Relaxed structures: Si2CGe

One point defect at a time was put into strained Si2CGe: C vacancy; Si-on-C antisite. The perfect cell has 32 atoms. Its lattice was held, and the atoms relaxed.

Si2CGe (Cm), under +2% of biaxial strain in the (10-10) plane (on the ordered crystal's own axes), relaxed in PBE (GPAW):
{"group": "Cm", "cell": {"a": 5.891, "b": 3.535, "c": 6.099, "beta": 90.07}, "sites": [["C", "2a", 0.3317, 0, 0.372], ["Ge", "2a", 0.1712, 0.5, 0.8634], ["Si", "2a", 0.1669, 0.5, 0.4609], ["Si", "2a", 0.3302, 0, 0.0538]]}

A neutral C vacancy in Si2CGe (Cm), under +2% of biaxial strain in the (10-10) plane (on the ordered crystal's own axes), 32-atom cell, relaxed in PBE (GPAW):
31
Lattice="0 -6.0959 -5.8875 0 -6.1029 5.8946 -7.0708 0.0035 -5.891" pbc="T T T"
Ge -3.63 -6.968 -7.774
C -5.2 -3.89 -6.908
Si -5.349 -5.808 -6.692
Ge -1.802 -6.969 -5.029
Si -5.107 -3.294 -5.004
Ge -5.269 -0.869 -5.033
Si -5.317 -9.456 -4.868
Ge -5.591 -6.981 -4.614
Si -3.561 -5.846 -3.951
C -3.584 -9.998 -3.928
Si 0 -5.928 -3.93
C -3.487 -3.898 -3.931
Si -3.508 -9.442 -1.978
Si -3.563 -3.343 -1.981
Si 0 -3.315 -1.992
Ge -3.441 -6.971 -1.883
Ge 0 -6.948 -1.87
Si 0 -9.377 -1.758
Si -1.695 -11.919 -1.156
Si -5.376 -5.82 -1.159
C -1.871 -3.894 -1.017
C -1.768 -9.989 -0.925
C -5.302 -3.89 -0.929
Si -1.722 -5.812 -0.801
Si -1.964 -3.297 0.887
Si -1.754 -9.46 1.023
Ge -1.479 -6.985 1.277
Si -3.51 -5.849 1.94
Si 0 -4.168 1.949
C 0 -10.084 1.968
Ge 0 -6.94 3.424

A neutral Si-on-C antisite in Si2CGe (Cm), under +2% of biaxial strain in the (10-10) plane (on the ordered crystal's own axes), 32-atom cell, relaxed in PBE (GPAW):
32
Lattice="0 -6.0959 -5.8875 0 -6.1029 5.8946 -7.0708 0.0035 -5.891" pbc="T T T"
Ge -3.551 -6.924 -7.827
Si -1.718 -5.753 -6.955
Si -5.208 -5.651 -6.853
C -4.861 -3.807 -6.83
Si -4.953 -3.199 -5.049
Si -5.341 -9.422 -4.898
Ge -5.266 -6.993 -4.931
Ge -1.847 -6.886 -4.926
Ge -5.223 -0.787 -4.93
Si 0 -5.833 -3.981
C -3.604 -9.908 -3.899
Si -3.572 -5.732 -3.932
C -3.467 -3.809 -3.903
Si -3.401 -9.369 -1.963
Si -3.67 -3.27 -1.967
Ge -3.52 -6.928 -1.936
Si 0 -3.563 -1.895
Ge 0 -6.742 -1.834
Si 0 -9.258 -1.732
Si -5.353 -5.757 -1.064
C -1.71 -9.914 -0.966
Si -1.862 -5.654 -0.962
C -5.361 -3.814 -0.969
C -2.21 -3.81 -0.939
Si -2.118 -3.202 0.842
Si -1.73 -9.426 0.993
Ge -1.805 -6.996 0.96
C 0 -9.987 1.848
Si 0 -3.776 1.855
Si 0 -6.076 2.029
Si -3.499 -5.736 1.96
Ge 0 -7.155 4.071
